Relaxed structures from a DFT study of 3C-SiC (F-43m) with Al on 0.926% of the Si sites (4.5×10²⁰ cm⁻³); periodic array of neutral dopants, at the undoped r2SCAN lattice

They can include metastable forms, forms that only their symmetry keeps from distorting, and reference structures, such as a clean host or a free molecule. Many lattices were held, and may come from another functional.

A doped cell (1 Al, 108 C and 107 Si atoms), relaxed in r2SCAN on the undoped crystal's lattice:
216
Lattice="13.07 0 0 0 13.07 0 0 0 13.07" pbc="T T T"
Al 0 0 0
Si 4.353 0 0
Si 8.717 0 0
Si 2.179 2.179 0.013
Si 6.535 2.178 0
Si 0 4.353 0
Si 4.36 4.36 0.001
Si 8.71 4.36 -0.001
Si 2.178 6.535 0
Si 6.535 6.535 0
Si 10.892 6.535 0
Si 0 8.717 0
Si 4.36 8.71 -0.001
Si 8.71 8.71 0.001
Si 6.535 10.892 0
Si 10.891 10.891 0.013
C 1.141 1.141 1.141
C 5.446 1.09 1.09
C 9.803 1.089 1.089
C 3.28 3.28 1.09
C 7.624 3.268 1.09
C 11.981 3.267 1.089
C 1.09 5.446 1.09
C 5.449 5.449 1.09
C 9.802 5.446 1.09
C 3.268 7.624 1.09
C 7.621 7.621 1.09
C 11.98 7.624 1.09
C 1.089 9.803 1.089
C 5.446 9.802 1.09
C 9.79 9.79 1.09
C 11.929 11.929 1.141
C 3.267 11.981 1.089
C 7.624 11.98 1.09
Si 2.179 0.013 2.179
Si 6.535 0 2.178
Si 0.013 2.179 2.179
Si 4.357 2.179 2.179
Si 8.716 2.177 2.177
Si 2.179 4.357 2.179
Si 6.535 4.357 2.178
Si 10.893 4.354 2.177
Si 0 6.535 2.178
Si 4.357 6.535 2.178
Si 8.713 6.535 2.178
Si 2.177 8.716 2.177
Si 6.535 8.713 2.178
Si 10.891 8.713 2.179
Si 4.354 10.893 2.177
Si 8.713 10.891 2.179
Si 13.057 10.891 2.179
Si 10.891 13.057 2.179
C 3.28 1.09 3.28
C 7.624 1.09 3.268
C 11.981 1.089 3.267
C 1.09 3.28 3.28
C 5.448 3.27 3.27
C 9.802 3.268 3.268
C 3.27 5.448 3.27
C 7.624 5.446 3.268
C 11.98 5.446 3.268
C 1.09 7.624 3.268
C 5.446 7.624 3.268
C 9.801 7.622 3.27
C 3.268 9.802 3.268
C 7.622 9.801 3.27
C 11.98 9.79 3.28
C 1.089 11.981 3.267
C 5.446 11.98 3.268
C 9.79 11.98 3.28
Si 0 0 4.353
Si 4.36 0.001 4.36
Si 8.71 -0.001 4.36
Si 2.179 2.179 4.357
Si 6.535 2.178 4.357
Si 10.893 2.177 4.354
Si 0.001 4.36 4.36
Si 4.357 4.357 4.357
Si 8.714 4.356 4.356
Si 2.178 6.535 4.357
Si 6.535 6.535 4.356
Si 10.892 6.535 4.357
Si -0.001 8.71 4.36
Si 4.356 8.714 4.356
Si 8.713 8.713 4.357
Si 2.177 10.893 4.354
Si 6.535 10.892 4.357
Si 10.891 10.891 4.357
C 1.09 1.09 5.446
C 5.449 1.09 5.449
C 9.802 1.09 5.446
C 3.27 3.27 5.448
C 7.624 3.268 5.446
C 11.98 3.268 5.446
C 1.09 5.449 5.449
C 5.447 5.447 5.447
C 9.802 5.446 5.446
C 3.268 7.624 5.446
C 7.623 7.623 5.447
C 11.98 7.621 5.449
C 1.09 9.802 5.446
C 5.446 9.802 5.446
C 9.801 9.801 5.448
C 3.268 11.98 5.446
C 7.621 11.98 5.449
C 11.98 11.98 5.446
Si 2.178 0 6.535
Si 6.535 0 6.535
Si 10.892 0 6.535
Si 0 2.178 6.535
Si 4.357 2.178 6.535
Si 8.713 2.178 6.535
Si 2.178 4.357 6.535
Si 6.535 4.356 6.535
Si 10.892 4.357 6.535
Si 0 6.535 6.535
Si 4.356 6.535 6.535
Si 8.714 6.535 6.535
Si 2.178 8.713 6.535
Si 6.535 8.714 6.535
Si 10.892 8.713 6.535
Si 0 10.892 6.535
Si 4.357 10.892 6.535
Si 8.713 10.892 6.535
C 3.268 1.09 7.624
C 7.621 1.09 7.621
C 11.98 1.09 7.624
C 1.09 3.268 7.624
C 5.446 3.268 7.624
C 9.801 3.27 7.622
C 3.268 5.446 7.624
C 7.623 5.447 7.623
C 11.98 5.449 7.621
C 1.09 7.621 7.621
C 5.447 7.623 7.623
C 9.802 7.624 7.624
C 3.27 9.801 7.622
C 7.624 9.802 7.624
C 11.98 9.802 7.624
C 1.09 11.98 7.624
C 5.449 11.98 7.621
C 9.802 11.98 7.624
Si 0 0 8.717
Si 4.36 -0.001 8.71
Si 8.71 0.001 8.71
Si 2.177 2.177 8.716
Si 6.535 2.178 8.713
Si 10.891 2.179 8.713
Si -0.001 4.36 8.71
Si 4.356 4.356 8.714
Si 8.713 4.357 8.713
Si 2.178 6.535 8.713
Si 6.535 6.535 8.714
Si 10.892 6.535 8.713
Si 0.001 8.71 8.71
Si 4.357 8.713 8.713
Si 8.714 8.714 8.714
Si 2.179 10.891 8.713
Si 6.535 10.892 8.713
Si 10.893 10.893 8.716
C 1.089 1.089 9.803
C 5.446 1.09 9.802
C 9.79 1.09 9.79
C 3.268 3.268 9.802
C 7.622 3.27 9.801
C 11.98 3.28 9.79
C 1.09 5.446 9.802
C 5.446 5.446 9.802
C 9.801 5.448 9.801
C 3.27 7.622 9.801
C 7.624 7.624 9.802
C 11.98 7.624 9.802
C 1.09 9.79 9.79
C 5.448 9.801 9.801
C 9.802 9.802 9.802
C 3.28 11.98 9.79
C 7.624 11.98 9.802
C 11.981 11.981 9.803
Si 6.535 0 10.892
Si 10.891 0.013 10.891
Si 4.354 2.177 10.893
Si 8.713 2.179 10.891
Si 13.057 2.179 10.891
Si 2.177 4.354 10.893
Si 6.535 4.357 10.892
Si 10.891 4.357 10.891
Si 0 6.535 10.892
Si 4.357 6.535 10.892
Si 8.713 6.535 10.892
Si 2.179 8.713 10.891
Si 6.535 8.713 10.892
Si 10.893 8.716 10.893
Si 0.013 10.891 10.891
Si 4.357 10.891 10.891
Si 8.716 10.893 10.893
Si 2.179 13.057 10.891
C 11.929 1.141 11.929
C 1.141 11.929 11.929
C 3.267 1.089 11.981
C 7.624 1.09 11.98
C 1.089 3.267 11.981
C 5.446 3.268 11.98
C 9.79 3.28 11.98
C 3.268 5.446 11.98
C 7.621 5.449 11.98
C 11.98 5.446 11.98
C 1.09 7.624 11.98
C 5.449 7.621 11.98
C 9.802 7.624 11.98
C 3.28 9.79 11.98
C 7.624 9.802 11.98
C 11.981 9.803 11.981
C 5.446 11.98 11.98
C 9.803 11.981 11.981
Si 10.891 2.179 13.057
Si 2.179 10.891 13.057
